Relaxed structures: NbWV2S8

In NbWV2S8, one S atom in 16 (site 2 of 4) was replaced by P or Cl. All runs used one cell of 24 atoms, in which the atoms and the lattice relaxed.

NbWV2S8 (Imm2), spin-polarized, relaxed in r2SCAN+D3(BJ):
{"group": "Imm2", "cell": {"a": 3.216, "b": 24.175, "c": 5.578}, "sites": [["Nb", "2a", 0, 0, 0.6725], ["S", "4d", 0, 0.0637, 0.3286], ["S", "4d", 0, 0.1894, 0.6664], ["S", "4d", 0, 0.3107, 0.6663], ["S", "4d", 0, 0.4346, 0.3384], ["V", "4d", 0, 0.25, 0.3331], ["W", "2b", 0, 0.5, 0.6619]]}

NbWV2S8 (Imm2), spin-polarized, relaxed in rVV10:
{"group": "Imm2", "cell": {"a": 3.258, "b": 24.326, "c": 5.65}, "sites": [["Nb", "2b", 0, 0.5, 0.672], ["S", "4d", 0, 0.0659, 0.3383], ["S", "4d", 0, 0.189, 0.6662], ["S", "4d", 0, 0.3109, 0.6663], ["S", "4d", 0, 0.4356, 0.3289], ["V", "4d", 0, 0.25, 0.333], ["W", "2a", 0, 0, 0.6626]]}

P substituting for S (site 2 of 4) in NbWV2S8 (Imm2), 1 in 16, spin-polarized, relaxed in r2SCAN+D3(BJ):
24
Lattice="-6.5011 -0.0013 0.0004 -3.2509 0.0059 5.6385 1.6274 11.9736 2.8337" pbc="T T T"
Nb -1.628 0.002 0.968
S -6.502 1.569 1.904
S -3.253 1.573 1.903
V -3.064 5.979 1.996
V -0.183 5.98 1.996
W -6.502 0.004 3.731
W -3.252 0.009 3.728
S -6.503 4.482 3.767
S -3.245 4.483 3.767
S -6.493 7.472 3.771
S -3.257 7.473 3.771
Nb -3.247 11.971 3.804
V -1.623 5.98 4.495
S -8.128 1.532 4.667
S -4.877 1.533 4.665
V -4.874 5.974 4.708
S -4.875 10.41 4.743
S -1.623 10.406 4.745
S -4.874 4.489 6.594
P -8.124 4.946 6.59
S -8.125 7.125 6.585
S -4.875 7.478 6.577
S -6.503 10.451 7.5
S -3.246 10.451 7.501

P substituting for S (site 2 of 4) in NbWV2S8 (Imm2), 1 in 16, spin-polarized, relaxed in rVV10:
24
Lattice="-6.5742 0.0004 0 -3.2871 0.008 5.6997 1.6427 12.0759 2.867" pbc="T T T"
Nb -4.931 0.001 0.969
Nb -1.645 0.003 0.968
S -6.575 1.593 1.919
S -3.288 1.594 1.918
V -3.09 6.034 2.028
V -0.195 6.034 2.028
W -6.575 0.006 3.772
W -3.288 0.009 3.772
S -6.568 4.519 3.82
S -3.292 4.519 3.82
S -6.56 7.547 3.82
S -3.3 7.547 3.82
V -1.643 6.036 4.539
S -8.218 1.564 4.712
S -4.932 1.563 4.712
V -4.93 6.032 4.765
S -4.933 10.492 4.792
S -1.645 10.489 4.793
S -4.93 7.553 6.646
S -4.93 4.526 6.66
P -8.217 4.979 6.668
S -8.217 7.177 6.662
S -6.578 10.526 7.582
S -3.287 10.525 7.583

P substituting for S (site 2 of 4) in NbWV2S8 (Imm2), 1 in 16, spin-polarized, relaxed in HSE06+D3(BJ):
24
Lattice="-6.403 -0.0019 0.0005 -3.2019 0.0041 5.5538 1.604 11.5839 2.7882" pbc="T T T"
Nb -1.601 0.003 0.967
S -6.403 1.579 1.873
S -3.203 1.58 1.872
V -3.017 5.779 1.962
V -0.182 5.781 1.963
W -6.403 0.004 3.666
W -3.203 0.01 3.666
S -6.401 4.298 3.708
S -3.2 4.298 3.708
S -6.394 7.264 3.71
S -3.208 7.265 3.71
Nb -3.199 11.582 3.759
V -1.599 5.781 4.42
S -8.004 1.528 4.606
S -4.804 1.527 4.604
V -4.801 5.783 4.633
S -4.8 10.014 4.666
S -1.597 10.011 4.668
S -4.8 4.304 6.485
P -8 4.734 6.485
S -8.003 6.925 6.482
S -4.801 7.27 6.474
S -6.403 10.065 7.393
S -3.196 10.065 7.394

Cl substituting for S (site 2 of 4) in NbWV2S8 (Imm2), 1 in 16, spin-polarized, relaxed in r2SCAN+D3(BJ):
24
Lattice="-6.4294 -0.0004 0.0001 -3.2148 -0.0013 5.5769 1.608 12.1118 2.786" pbc="T T T"
S -6.432 1.577 1.891
S -3.213 1.581 1.89
V -3.157 6.066 1.887
V -0.057 6.067 1.887
S -6.425 4.604 3.714
S -3.218 4.604 3.714
S -6.442 7.544 3.705
S -3.201 7.544 3.705
Nb -3.212 12.107 3.755
Nb -0.002 12.105 3.753
S -8.038 1.532 4.623
S -4.822 1.534 4.624
V -4.822 6.088 4.643
V -1.607 6.066 4.576
S -4.821 10.524 4.675
S -1.607 10.522 4.676
Cl -8.036 4.529 6.5
S -4.821 4.604 6.497
S -8.036 7.456 6.501
S -4.822 7.545 6.516
W -4.821 12.105 6.479
W -1.608 12.106 6.475
S -6.43 10.568 7.41
S -3.213 10.567 7.409

Cl substituting for S (site 2 of 4) in NbWV2S8 (Imm2), 1 in 16, spin-polarized, relaxed in rVV10:
24
Lattice="-6.5145 0 0.0001 -3.2573 -0.0014 5.6493 1.6287 12.1746 2.8217" pbc="T T T"
S -6.517 1.596 1.916
S -3.254 1.598 1.915
V -3.204 6.101 1.908
V -0.053 6.101 1.908
S -6.511 4.622 3.762
S -3.261 4.622 3.761
S -6.526 7.59 3.753
S -3.246 7.59 3.753
Nb -3.256 12.172 3.795
Nb -0.001 12.169 3.794
V -1.629 6.099 4.639
S -8.143 1.56 4.683
S -4.886 1.562 4.685
V -4.886 6.121 4.702
S -4.885 10.568 4.735
S -1.629 10.567 4.736
Cl -8.143 4.536 6.583
S -4.886 4.623 6.581
S -8.143 7.497 6.585
S -4.886 7.591 6.598
W -4.885 12.168 6.57
W -1.63 12.169 6.569
S -6.515 10.603 7.506
S -3.256 10.601 7.506
